Relaxed structures: Cu2ZnSnO4

The Zn and Sn atoms of Cu2ZnSnO4 were arranged in different patterns on the sites that they share. All patterns used one cell of 24 atoms with 6 of these sites, and the atoms and the lattice relaxed.

Cu2ZnSnO4 (P-1), C2/m order, relaxed in HSE06 (VASP):
{"group": "P-1", "cell": {"a": 3.172, "b": 5.506, "c": 6.071, "alpha": 99.46, "beta": 105.09, "gamma": 90.03}, "sites": [["Cu", "2i", 0.2447, 0.2646, 0.4903], ["O", "2i", 0.0852, 0.208, 0.1712], ["O", "2i", 0.4061, 0.3148, 0.8119], ["Sn", "1c", 0, 0.5, 0], ["Zn", "1d", 0.5, 0, 0]]}

Cu2ZnSnO4 (P-1), C2/m order, relaxed in PBEsol (VASP):
{"group": "P-1", "cell": {"a": 3.165, "b": 5.464, "c": 6.06, "alpha": 80.39, "beta": 74.87, "gamma": 90.0}, "sites": [["Cu", "2i", 0.2458, 0.2717, 0.5093], ["O", "2i", 0.0868, 0.2045, 0.8265], ["O", "2i", 0.405, 0.309, 0.1902], ["Sn", "1c", 0, 0.5, 0], ["Zn", "1d", 0.5, 0, 0]]}

Cu2ZnSnO4 (P-1), C2/m order, relaxed in r2SCAN (VASP):
{"group": "P-1", "cell": {"a": 3.164, "b": 5.466, "c": 6.076, "alpha": 80.61, "beta": 74.94, "gamma": 90.0}, "sites": [["Cu", "2i", 0.2449, 0.2673, 0.509], ["O", "2i", 0.0862, 0.2053, 0.8268], ["O", "2i", 0.4057, 0.3116, 0.1887], ["Sn", "1c", 0, 0.5, 0], ["Zn", "1d", 0.5, 0, 0]]}

Cu2ZnSnO4 (P-1), P-1 order, relaxed in PBEsol (VASP):
{"group": "P-1", "cell": {"a": 6.321, "b": 7.507, "c": 7.513, "alpha": 67.43, "beta": 78.09, "gamma": 65.14}, "sites": [["Cu", "2i", 0.0872, 0.6673, 0.8261], ["Cu", "2i", 0.2328, 0.9988, 0.4994], ["Cu", "2i", 0.4163, 0.3346, 0.1598], ["O", "2i", 0.0303, 0.1579, 0.0282], ["O", "2i", 0.1177, 0.176, 0.6416], ["O", "2i", 0.2044, 0.4882, 0.6874], ["O", "2i", 0.2872, 0.5098, 0.3022], ["O", "2i", 0.3692, 0.8226, 0.3596], ["O", "2i", 0.4554, 0.8459, 0.9746], ["Sn", "1g", 0, 0.5, 0.5], ["Sn", "2i", 0.1752, 0.8344, 0.1651], ["Zn", "1h", 0.5, 0.5, 0.5], ["Zn", "2i", 0.3402, 0.1673, 0.8308]]}

Cu2ZnSnO4 (P-1), P-1 order, relaxed in r2SCAN (VASP):
{"group": "P-1", "cell": {"a": 6.327, "b": 7.522, "c": 7.526, "alpha": 67.25, "beta": 78.13, "gamma": 65.21}, "sites": [["Cu", "2i", 0.0878, 0.6663, 0.8266], ["Cu", "2i", 0.2353, 0.9985, 0.5], ["Cu", "2i", 0.4171, 0.3336, 0.1605], ["O", "2i", 0.029, 0.1566, 0.0288], ["O", "2i", 0.116, 0.1774, 0.6414], ["O", "2i", 0.2038, 0.4879, 0.6866], ["O", "2i", 0.2847, 0.5111, 0.3018], ["O", "2i", 0.3676, 0.8227, 0.359], ["O", "2i", 0.4532, 0.8461, 0.9754], ["Sn", "1g", 0, 0.5, 0.5], ["Sn", "2i", 0.1745, 0.8345, 0.1651], ["Zn", "1h", 0.5, 0.5, 0.5], ["Zn", "2i", 0.3414, 0.1671, 0.8304]]}

Cu2ZnSnO4 (P1), relaxed in PBEsol (VASP):
24
Lattice="0.9016 -3.1691 -5.4176 -4.9406 1.5516 -5.4319 5.851 4.7315 0.0482" pbc="T T T"
O -3.141 -1.603 -9.85
Cu -1.303 1.504 -9.518
O 0.481 1.586 -9.228
Zn 1.354 0.038 -8.102
Zn 1.363 3.028 -8.038
O -3.623 0.038 -7.051
O 2.214 1.527 -7.021
Cu -1.806 -0.017 -6.709
Cu 3.993 1.54 -6.738
Cu -1.793 3.14 -6.694
O 0.003 -0.064 -6.456
O 0.007 3.193 -6.474
Zn 0.915 1.588 -5.465
Sn 0.889 -1.561 -5.417
Sn 0.917 4.632 -5.346
O 1.82 -0.078 -4.296
O 1.816 3.128 -4.317
Cu -2.208 1.543 -4.128
Cu 3.612 3.185 -4.052
O -0.406 1.555 -3.765
O 5.431 3.16 -3.734
Sn 0.447 0.028 -2.74
O 1.339 1.52 -1.588
O 4.935 4.725 -1.032

Cu2ZnSnO4 (P1), relaxed in r2SCAN (VASP):
24
Lattice="0.9007 -3.1684 -5.4143 -4.9611 1.5554 -5.4352 5.8726 4.737 0.0489" pbc="T T T"
O -3.165 -1.598 -9.86
Cu -1.315 1.518 -9.508
O 0.482 1.596 -9.237
Zn 1.352 0.043 -8.1
Zn 1.362 3.033 -8.037
O -3.647 0.052 -7.048
O 2.216 1.533 -7.018
Cu -1.813 -0.013 -6.721
Cu 4.003 1.551 -6.73
Cu -1.8 3.147 -6.715
O 0.007 3.211 -6.473
O 0.004 -0.07 -6.449
Zn 0.911 1.593 -5.464
Sn 0.892 -1.559 -5.414
Sn 0.918 4.642 -5.349
O 1.818 -0.088 -4.285
O 1.815 3.143 -4.324
Cu -2.222 1.553 -4.117
Cu 3.621 3.177 -4.051
O -0.409 1.548 -3.757
O 5.455 3.177 -3.739
Sn 0.447 0.026 -2.738
O 1.336 1.509 -1.584
O 4.965 4.734 -1.029
